Computed properties of Al2AgCu5 (P4/mmm)

Al2AgCu5 was built from Pt2AgCu5 (P4/mmm; itself made from PtCu3 by substitution) by replacing Pt by Al.

How was it computed?
We optimised the atoms and lattice with plane-wave r2SCAN in our DFT code, keeping the symmetry. For comparison we relaxed it with PBEsol (our DFT code).

Computing times, on virtual CPUs of a shared Intel Xeon server
Method | k-points | One run
r2SCAN (our DFT code) | 10×10×6 | 2 min on 1 CPU
r2SCAN (VASP) | 10×10×6 | not given
PBEsol (our DFT code) | 10×10×6 | 67 s on 1 CPU
MS1 (VASP) | 10×10×6 | not given
r2SCAN+SOC (our DFT code) | 10×10×6 | 2.6 min on 2 CPUs
HSE06 (our DFT code) | 8×8×5 | 98 s on 6 CPUs
HISS+SOC (our DFT code) | 8×8×5 | 4.7 min on 16 CPUs
One run is the wall time to compute the 8-atom cell from scratch, at fixed geometry with those k-points, plus any analysis of its bands, orbitals and charges, which differs between methods.

The resistivity is only the part that phonons cause in a perfect, ordered crystal, by the Boltzmann equation with harmonic phonons and no thermal expansion. In tests, half of 74 compounds measured 1.1 to 2 times r2SCAN's value, or 1.2 to 2.1 times PBEsol's, in part from their defects. A quarter measured more, carbides often several times as much, and a few about a third less than was computed. The mean over directions is the inverse of the mean conductivity, and is near a polycrystal's value.

Where are the atoms?
The crystal is tetragonal (P4/mmm). Its primitive cell in POSCAR format:
Al2AgCu5
1.0
3.7796 0 0
0 3.7796 0
0 0 7.2005
Cu Ag Al
5 1 2
Direct
0 0.5 0.2374
0.5 0.5 0
0.5 0 0.2374
0 0.5 0.7626
0.5 0 0.7626
0.5 0.5 0.5
0 0 0
0 0 0.5

What does the calculation predict?
Formation energy (eV/atom): r2SCAN gives −0.122, PBEsol gives −0.141
Volume per atom (Å³): r2SCAN gives 12.86, PBEsol gives 12.72
Resistivity from phonons at 300 K (mean over directions), in μΩ cm: PBEsol gives 4.78
Bulk modulus (GPa): PBEsol gives 145

It has no band gap in r2SCAN. It has none in HSE06 or HISS+SOC either. The force field EAM disagrees on the volume per atom, giving 14.05 Å³.

What is known of its stability?
At 0 K, PBEsol finds no imaginary vibration in a supercell of 256 atoms.